AlIn3O4 (Amm2)

AlIn3O4 was derived from InO (I4/mmm) by replacing 25% of the In by Al in an ordered pattern.

We optimised the atoms and lattice with plane-wave r2SCAN in VASP, keeping the symmetry. For comparison we relaxed it with the hybrid HSE06 (VASP), PBEsol (VASP) and the machine-learned potential MACE-MPA-0+D3(BJ).

Computing times, on virtual CPUs of a shared Intel Xeon server
Method | k-points | One run
r2SCAN (VASP) | 5×5×5 | 2.5 min on 1 CPU
PBEsol (VASP) | 5×5×5 | 62 s on 1 CPU
rSCAN (VASP) | 5×5×5 | 4 min on 1 CPU
B3PW91 (VASP) | 3×3×3 | 2.3 min on 16 CPUs
HSE06 (VASP) | 3×3×3 | 2.6 min on 12 CPUs
MACE-MPA-0+D3(BJ) | n/a | under 1 s on 1 CPU
One run is the wall time to compute the 8-atom cell from scratch, at fixed geometry with those k-points, plus any analysis of its bands, orbitals and charges, which differs between methods. Semilocal runs correct the energies, forces and stresses of B3PW91 (VASP) and HSE06 (VASP) for a coarse k-mesh, and a single run's time leaves them out.

The HSE06 k-mesh is coarse, which can put its gap about 0.05 eV off.

Property | r2SCAN | HSE06 | PBEsol | MACE-MPA-0+D3(BJ)
Band gap (eV) | 1.76 | 2.26 | 1.22 | n/a
Formation energy (eV/atom) | −1.845 | −1.689 | −1.667 | −1.726
Volume per atom (Å³) | 16.79 | 16.74 | 16.73 | 17.03
Bulk modulus (GPa) | 100 | n/a | 96 | 89
Harmonic-mean electron mass (m_e) | 0.221 | 0.225 | 0.186 | n/a
Shear modulus (GPa) | 29 | n/a | 25 | 25
Debye temperature from elasticity (K) | 306 | n/a | 285 | 281

In r2SCAN the gap is nearly direct in this ordered cell; the valence edge is mainly O p and In s; the conduction edge is mainly In s and O s.

At 0 K, PBEsol finds no imaginary vibration at the zone centre. Its r2SCAN energy of mixing from InO and AlO in the I4/mmm structure is −21 meV/atom.

data_AlIn3O4
_symmetry_space_group_name_H-M 'Amm2'
_symmetry_Int_Tables_number 38
_cell_length_a 5.37
_cell_length_b 5.361
_cell_length_c 9.332
_cell_angle_alpha 90
_cell_angle_beta 90
_cell_angle_gamma 90
loop_
_atom_site_label
_atom_site_fract_x
_atom_site_fract_y
_atom_site_fract_z
O1 0.2638 0.2396 0.2606
Al1 0.5 0 0.3196
In1 0 0 0.8621
In2 0 0 0.1501
In3 0.5 0 0.6259

Al has 4 O at 1.89 Å.